K3InF6 (I4/m)

K3InF6 was derived from Rb3AlF6 (I4/m) by replacing Rb by K, then replacing Al by In.

HSE06: hybrid DFT (our DFT code), gave the structure
r2SCAN: meta-GGA DFT (our DFT code), relaxed for itself
PET-MAD-S 1.6+D3(BJ): machine-learned potential, relaxed for itself
SCAN: meta-GGA DFT (GPAW), at the HSE06 geometry

Computing times, on virtual CPUs of a shared Intel Xeon server
Method | k-points | One run
HSE06 (our DFT code) | 6×6×6 | 64 s on 4 CPUs
HSE06 (VASP) | 3×3×3 | not given
r2SCAN (our DFT code) | 6×6×6 | 68 s on 1 CPU
SCAN (GPAW) | 6×6×6 | not given
TASK (VASP) | 6×6×6 | not given
r2SCAN0 (our DFT code) | 4×4×4 | 96 s on 2 CPUs
HSE06+BSE (VASP) | 4×4×4 | not given
PET-MAD-S 1.6+D3(BJ) | n/a | under 1 s on 1 CPU
One run is the wall time to compute the 10-atom cell from scratch, at fixed geometry with those k-points, plus any analysis of its bands, orbitals and charges, which differs between methods. Semilocal runs correct the energies, forces and stresses of HSE06 (VASP) for a coarse k-mesh, and a single run's time leaves them out. The time of a method with +BSE in its name includes its semilocal bands and screening, but not the run whose gap it borrows.

A machine-learned potential finds that this structure, once disturbed, distorts and gains at least 18 meV per atom.

The crystal is tetragonal, I4/m (No. 87), with a = 6.303 Å, c = 9.185 Å. Its sites are F 4e (0, 0, 0.274), 8h (0.201, 0.360, 0); In 2b (0, 0, 1/2); K 2a (0, 0, 0), 4d (0, 1/2, 1/4). In has 6 F at 2.08 Å.

At 0 K, PBEsol in our DFT code finds it unstable, with imaginary vibration at the zone centre (down to 72i cm⁻¹).

Property | Method and value
Band gap (eV) | HSE06 gives 7.48, r2SCAN gives 6.23, SCAN gives 6.09
Formation energy (eV/atom) | HSE06 gives −2.837, r2SCAN gives −2.977, PET-MAD-S 1.6+D3(BJ) gives −3.036
Volume per atom (Å³) | HSE06 gives 18.24, r2SCAN gives 17.74, PET-MAD-S 1.6+D3(BJ) gives 17.45
Harmonic-mean electron mass (m_e) | r2SCAN gives 0.599
Highest TO phonon at Γ (cm⁻¹) | PET-MAD-S 1.6+D3(BJ) gives 505

In HSE06 the gap is indirect; the conduction edge is mainly In s and F s. Excitons were added by the Bethe-Salpeter equation (HSE06+BSE, in VASP), on PBEsol bands moved rigidly to the gap of HSE06. In tests, such excitons' binding energies lay up to 35% above those of published calculations. The ions are held still. In a polar crystal their screening weakens the real binding, at times severalfold if it is well under 1 eV. The equation's k-mesh and limited bands can put its refractive index 5% off, or 10% near the absorption edge. HSE06's gap is often 1 to 3 eV too narrow in a wide-gap crystal, and about 1 eV in a thin film, which puts the excitons too low by as much, and an index up to 15% too high. In HSE06+BSE, the lowest direct exciton's binding energy is 2.45 eV, the lowest bright exciton's energy is 5.53 eV and the mean refractive index at 589 nm is 1.48. The binding energy counts from the smallest direct gap, and that exciton is dark or weak.